Relaxed structures: Sr2ZrTiO6

In Sr2ZrTiO6, every Ti atom was replaced by Nb, Sn, Hf or Pb. Each began in the structure of Sr2ZrTiO6, and the atoms and the lattice relaxed within its symmetry.

Sr2ZrTiO6 (P4mm), unstable to distortion according to a learned potential, relaxed in PBE:
{"group": "P4mm", "cell": {"a": 4.038, "c": 8.292}, "sites": [["O", "1a", 0, 0, 0.4725], ["O", "1a", 0, 0, 0.9961], ["O", "2c", 0, 0.5, 0.2363], ["O", "2c", 0, 0.5, 0.7143], ["Sr", "1b", 0.5, 0.5, 0.0349], ["Sr", "1b", 0.5, 0.5, 0.5002], ["Ti", "1a", 0, 0, 0.2544], ["Zr", "1a", 0, 0, 0.7526]]}

Sr2ZrTiO6 (P4mm), unstable to distortion according to a learned potential, relaxed in r2SCAN+rVV10:
{"group": "P4mm", "cell": {"a": 4.016, "c": 8.109}, "sites": [["O", "1a", 0, 0, 0.4757], ["O", "1a", 0, 0, 0.9999], ["O", "2c", 0, 0.5, 0.2382], ["O", "2c", 0, 0.5, 0.7203], ["Sr", "1b", 0.5, 0.5, 0.0254], ["Sr", "1b", 0.5, 0.5, 0.4934], ["Ti", "1a", 0, 0, 0.2511], ["Zr", "1a", 0, 0, 0.7498]]}

Sr2ZrNbO6 (P4/mmm), unstable to distortion according to a learned potential, relaxed in r2SCAN+rVV10:
{"group": "P4/mmm", "cell": {"a": 4.084, "c": 8.166}, "sites": [["Nb", "1a", 0, 0, 0], ["O", "2e", 0, 0.5, 0.5], ["O", "2f", 0, 0.5, 0], ["O", "2g", 0, 0, 0.2446], ["Sr", "2h", 0.5, 0.5, 0.2465], ["Zr", "1b", 0, 0, 0.5]]}

Sr2ZrHfO6 (P4mm), unstable to distortion according to a learned potential, relaxed in PBE:
{"group": "P4mm", "cell": {"a": 4.151, "c": 8.402}, "sites": [["Hf", "1a", 0, 0, 0.2464], ["O", "1a", 0, 0, 0.4868], ["O", "1a", 0, 0, 0.9888], ["O", "2c", 0, 0.5, 0.2274], ["O", "2c", 0, 0.5, 0.7262], ["Sr", "1b", 0.5, 0.5, 0.0191], ["Sr", "1b", 0.5, 0.5, 0.5172], ["Zr", "1a", 0, 0, 0.7467]]}

Sr2ZrHfO6 (P4mm), unstable to distortion according to a learned potential, relaxed in r2SCAN+rVV10:
{"group": "P4mm", "cell": {"a": 4.119, "c": 8.269}, "sites": [["Hf", "1a", 0, 0, 0.2443], ["O", "1a", 0, 0, 0.4886], ["O", "1a", 0, 0, 0.9911], ["O", "2c", 0, 0.5, 0.2335], ["O", "2c", 0, 0.5, 0.7323], ["Sr", "1b", 0.5, 0.5, 0.0074], ["Sr", "1b", 0.5, 0.5, 0.5048], ["Zr", "1a", 0, 0, 0.7443]]}

Sr2ZrPbO6 (P4mm), unstable to distortion according to a learned potential, relaxed in PBE:
{"group": "P4mm", "cell": {"a": 4.204, "c": 8.664}, "sites": [["O", "1a", 0, 0, 0.4963], ["O", "1a", 0, 0, 0.9812], ["O", "2c", 0, 0.5, 0.2062], ["O", "2c", 0, 0.5, 0.7276], ["Pb", "1a", 0, 0, 0.2503], ["Sr", "1b", 0.5, 0.5, 0.0229], ["Sr", "1b", 0.5, 0.5, 0.5417], ["Zr", "1a", 0, 0, 0.7522]]}

Sr2ZrPbO6 (P4mm), unstable to distortion according to a learned potential, relaxed in r2SCAN+rVV10:
{"group": "P4mm", "cell": {"a": 4.172, "c": 8.4}, "sites": [["O", "1a", 0, 0, 0.4951], ["O", "1a", 0, 0, 0.9858], ["O", "2c", 0, 0.5, 0.2202], ["O", "2c", 0, 0.5, 0.7302], ["Pb", "1a", 0, 0, 0.2457], ["Sr", "1b", 0.5, 0.5, 0.0151], ["Sr", "1b", 0.5, 0.5, 0.5224], ["Zr", "1a", 0, 0, 0.7473]]}

Sr2ZrPbO6 (P4mm), held on the lattice of Sr2ZrTiO6, relaxed in PBE:
{"group": "P4mm", "cell": {"a": 4.038, "c": 8.293}, "sites": [["O", "1a", 0, 0, 0.4992], ["O", "1a", 0, 0, 0.9888], ["O", "2c", 0, 0.5, 0.214], ["O", "2c", 0, 0.5, 0.7291], ["Pb", "1a", 0, 0, 0.2516], ["Sr", "1b", 0.5, 0.5, 0.0109], ["Sr", "1b", 0.5, 0.5, 0.5226], ["Zr", "1a", 0, 0, 0.7528]]}

Sr2ZrPbO6 (P4mm), held on the lattice of Sr2ZrTiO6, relaxed in r2SCAN+rVV10:
{"group": "P4mm", "cell": {"a": 4.016, "c": 8.108}, "sites": [["O", "1a", 0, 0, 0.4965], ["O", "1a", 0, 0, 0.9895], ["O", "2c", 0, 0.5, 0.2288], ["O", "2c", 0, 0.5, 0.734], ["Pb", "1a", 0, 0, 0.2462], ["Sr", "1b", 0.5, 0.5, 0.002], ["Sr", "1b", 0.5, 0.5, 0.5056], ["Zr", "1a", 0, 0, 0.7468]]}
